Computed properties of TaTiMoAl8Ni (P3m1)

This crystal was built from Ta2MoCo8Ni (P3m1; itself made from TaCo3 by substitution) by replacing Co by Al, then replacing 50% of the Ta by Ti in an ordered pattern.

How was it computed?
VASP relaxed the cell in r2SCAN, with PBE PAW potentials (Al, Ti_sv, Ni, Mo_sv, Ta_pv), a 450 eV cutoff, Gaussian smearing of 0.1 eV. That geometry also served for the hybrid HSE06 (VASP). A copy was also relaxed with PBEsol (VASP).

Computing times, on virtual CPUs of a shared Intel Xeon server
Method | k-points | One run
r2SCAN (VASP) | 7×7×4 | not given
r2SCAN (GPAW) | 7×7×4 | 7.3 min on 8 CPUs
PBEsol (VASP) | 7×7×4 | not given
LAK (VASP) | 7×7×4 | not given
TM (VASP) | 7×7×4 | not given
HSE06 (VASP) | 6×6×4 | not given
N12-SX (VASP) | 6×6×4 | not given
PBEsol+DMFT (w2dynamics) | 8×8×4 | not given
One run is the wall time to compute the 12-atom cell from scratch, at fixed geometry with those k-points, plus any analysis of its bands, orbitals and charges, which differs between methods. HSE06 (VASP) takes its exact exchange from every second k-point along each axis. N12-SX (VASP) takes its exact exchange from every second k-point along each axis. DMFT's k-points and times are for primitive cells, which can have fewer atoms, and one run covers its bands and all the iterations of its loop.

The properties listed below are for a state with no moment on Ni. HSE06 tends to make a metal's bands too wide and its moments too large, so a GGA is often nearer to measurement. The density of states is a broadened average over interpolated bands, and can be 20% or more from the value at the Fermi level itself.

Where are the atoms?
The crystal is trigonal (P3m1). Its primitive cell in extended XYZ format, in Å:
12
Lattice="5.1237 0 0 -2.5618 4.4372 0 0 0 7.8532" pbc="T T T"
Al 0 0 3.919
Al 0 1.515 5.997
Al -1.25 3.68 5.997
Al 1.25 3.68 5.997
Al 2.562 2.936 1.851
Al 3.824 0.75 1.851
Al 1.3 0.75 1.851
Al 2.562 1.479 4.422
Ni 0 0 7.848
Mo 0 2.958 3.416
Ti 0 2.958 0.565
Ta 2.562 1.479 7.333

What is known of its stability?
At 0 K, the machine-learned potential PET-OMat-S finds no imaginary vibration in a supercell of 48 atoms. Its r2SCAN energy of mixing from Ta2MoAl8Ni and Ti2MoAl8Ni in the P3m1 structure is −8 meV/atom.

What does the calculation predict?
Property | r2SCAN | HSE06 | PBEsol
Formation energy (eV/atom) | −0.322 | n/a | −0.270
Volume per atom (Å³) | 14.88 | n/a | 14.85
Density of states within 0.4 eV of E_F (states/eV per atom) | 0.39 | 0.25 | 0.42

It has no band gap in r2SCAN. It has none in HSE06 or N12-SX either. The force field EAM disagrees on the volume per atom, giving 16.38 Å³. Dynamical mean-field theory (PBEsol+DMFT in w2dynamics; U = 3.2 eV and J = 0.53 eV on Mo d; U = 8.5 eV and J = 0.93 eV on Ni d; U = 3.7 eV and J = 0.57 eV on Ti d) describes the paramagnet at 600 K. Such results depend on U and J. The paramagnet is a Fermi liquid. It has a mass enhancement of 1.1 and no large unscreened d moment.